Computed properties of CuAlSiSe4 (I-4)

The starting structure is that of CuAlGeSe4 (I-4), with Ge replaced by Si.

How was it computed?
PBE: plane-wave DFT (our DFT code), gave the structure
B3LYP: hybrid DFT (VASP), at the PBE geometry
PW91+U: plane-wave DFT (VASP; U = 7 eV on Cu d), at the PBE geometry
PET-OMat-S: machine-learned potential, relaxed for itself

What does the calculation predict?
Property | Method and value
Band gap (eV) | PBE gives 1.66, B3LYP gives 3.15, PW91+U gives 2.02
Formation energy (eV/atom) | PBE gives −0.537, PET-OMat-S gives −0.534
Volume per atom (Å³) | PBE gives 23.29, PET-OMat-S gives 23.26
Mean static permittivity | PBE gives 10.2
Bulk modulus (GPa) | PBE gives 41, PET-OMat-S gives 41
Harmonic-mean electron mass (m_e) | PBE gives 0.189, PW91+U gives 0.197
Harmonic-mean hole mass (m_e) | PW91+U gives 0.43
Mean electronic permittivity | PBE gives 7.96
Shear modulus (GPa) | PBE gives 26, PET-OMat-S gives 27
Highest TO phonon at Γ (cm⁻¹) | PBE gives 398, PET-OMat-S gives 401

In PBE the gap is direct; the valence edge is mainly Se p and Cu d.

What is known of its stability?
At 0 K, PBE finds no imaginary vibration at the zone centre.

Where are the atoms?
Tetragonal, I-4 (No. 82), with a = 5.519 Å, c = 10.708 Å
Al 2d (1/2, 0, 1/4)
Si 2b (0, 0, 1/2)
Cu 2a (0, 0, 0)
Se 8g (0.227, 0.252, 0.3715)

Al has 4 Se at 2.43 Å; Cu has 4 Se at 2.46 Å; Si has 4 Se at 2.32 Å.

Computing times, on virtual CPUs of a shared Intel Xeon (Granite Rapids) server
Method | k-points | One run
PBE (our DFT code) | 6×6×6 | 72 s on 1 CPU
PW91+U (VASP) | 6×6×6 | not given
rSCAN (GPAW) | 6×6×6 | not given
B3LYP (VASP) | 3×3×3 | not given
PET-OMat-S | n/a | under 1 s on 1 CPU
One run is the wall time to compute the 7-atom cell from scratch, at fixed geometry with those k-points, plus any analysis of its bands, orbitals and charges, which differs between methods.